Relaxed structures: Ta5Mo

Films of Ta5Mo with (110) faces were cut to different thicknesses. Each has the bulk's composition, and bare surfaces. The in-plane lattice was held at the bulk's, and all atoms relaxed.

The (110) surface of Ta5Mo (P4/mmm), 4.6 Å film, relaxed in r2SCAN:
12
Lattice="9.905 0 0 0 4.6138 0 0 0 15.2914" pbc="T T F"
Ta 0 2.307 6.508
Ta 1.62 0 6.627
Mo 4.953 0 6.576
Ta 8.285 0 6.627
Ta 3.407 2.307 6.615
Ta 6.498 2.307 6.615
Ta 3.407 0 8.677
Ta 6.498 0 8.677
Ta 1.62 2.307 8.664
Mo 4.953 2.307 8.715
Ta 8.285 2.307 8.664
Ta 0 0 8.784

The (110) surface of Ta5Mo (P4/mmm), 4.6 Å film, relaxed in PBEsol:
12
Lattice="9.8159 0 0 0 4.5854 0 0 0 15.2914" pbc="T T F"
Ta 0 2.293 6.548
Ta 1.631 0 6.614
Mo 4.908 0 6.604
Ta 8.185 0 6.614
Ta 3.365 2.293 6.605
Ta 6.451 2.293 6.605
Ta 0 0 8.744
Ta 3.365 0 8.687
Ta 6.451 0 8.687
Ta 1.631 2.293 8.677
Mo 4.908 2.293 8.687
Ta 8.185 2.293 8.677

The (110) surface of Ta5Mo (P4/mmm), 6.9 Å film, relaxed in r2SCAN:
18
Lattice="9.905 0 0 0 4.6138 0 0 0 17.5828" pbc="T T F"
Ta 1.627 0 6.522
Ta 8.278 0 6.522
Ta 0 2.307 6.509
Mo 4.953 0 6.562
Ta 3.4 2.307 6.581
Ta 6.505 2.307 6.581
Ta 0 0 8.791
Ta 3.359 0 8.791
Ta 6.546 0 8.791
Ta 1.627 2.307 8.791
Mo 4.953 2.307 8.791
Ta 8.278 2.307 8.791
Mo 4.953 0 11.02
Ta 3.4 2.307 11.002
Ta 6.505 2.307 11.002
Ta 1.627 0 11.061
Ta 8.278 0 11.061
Ta 0 2.307 11.074

The (110) surface of Ta5Mo (P4/mmm), 6.9 Å film, relaxed in PBEsol:
18
Lattice="9.8159 0 0 0 4.5854 0 0 0 17.5828" pbc="T T F"
Ta 1.626 0 6.532
Ta 8.19 0 6.532
Ta 0 2.293 6.523
Mo 4.908 0 6.586
Ta 3.36 2.293 6.584
Ta 6.456 2.293 6.584
Ta 0 0 8.791
Ta 3.325 0 8.791
Ta 6.491 0 8.791
Ta 1.616 2.293 8.791
Mo 4.908 2.293 8.791
Ta 8.2 2.293 8.791
Mo 4.908 0 10.997
Ta 3.36 2.293 10.999
Ta 6.456 2.293 10.999
Ta 1.626 0 11.051
Ta 8.19 0 11.051
Ta 0 2.293 11.06

The (110) surface of Ta5Mo (P4/mmm), 9.2 Å film, relaxed in r2SCAN:
24
Lattice="9.905 0 0 0 4.6138 0 0 0 19.8741" pbc="T T F"
Ta 0 2.307 6.549
Ta 1.649 0 6.578
Mo 4.953 0 6.573
Ta 8.256 0 6.578
Ta 3.413 2.307 6.615
Ta 6.492 2.307 6.615
Ta 0 0 8.776
Ta 3.37 0 8.783
Ta 6.535 0 8.783
Ta 1.646 2.307 8.77
Mo 4.953 2.307 8.789
Ta 8.259 2.307 8.77
Ta 1.646 0 11.104
Mo 4.953 0 11.086
Ta 8.259 0 11.104
Ta 0 2.307 11.098
Ta 3.37 2.307 11.091
Ta 6.535 2.307 11.091
Ta 0 0 13.325
Ta 3.413 0 13.259
Ta 6.492 0 13.259
Ta 1.649 2.307 13.297
Mo 4.953 2.307 13.301
Ta 8.256 2.307 13.297

The (110) surface of Ta5Mo (P4/mmm), 9.2 Å film, relaxed in PBEsol:
24
Lattice="9.8159 0 0 0 4.5854 0 0 0 19.8741" pbc="T T F"
Ta 1.642 0 6.593
Mo 4.908 0 6.604
Ta 8.174 0 6.593
Ta 0 2.293 6.567
Ta 3.372 2.293 6.623
Ta 6.443 2.293 6.623
Ta 0 0 8.781
Ta 3.335 0 8.793
Ta 6.481 0 8.793
Ta 1.629 2.293 8.778
Mo 4.908 2.293 8.795
Ta 8.186 2.293 8.778
Ta 1.629 0 11.096
Mo 4.908 0 11.079
Ta 8.186 0 11.096
Ta 0 2.293 11.093
Ta 3.335 2.293 11.082
Ta 6.481 2.293 11.082
Ta 0 0 13.307
Ta 3.372 0 13.251
Ta 6.443 0 13.251
Ta 1.642 2.293 13.282
Mo 4.908 2.293 13.27
Ta 8.174 2.293 13.282
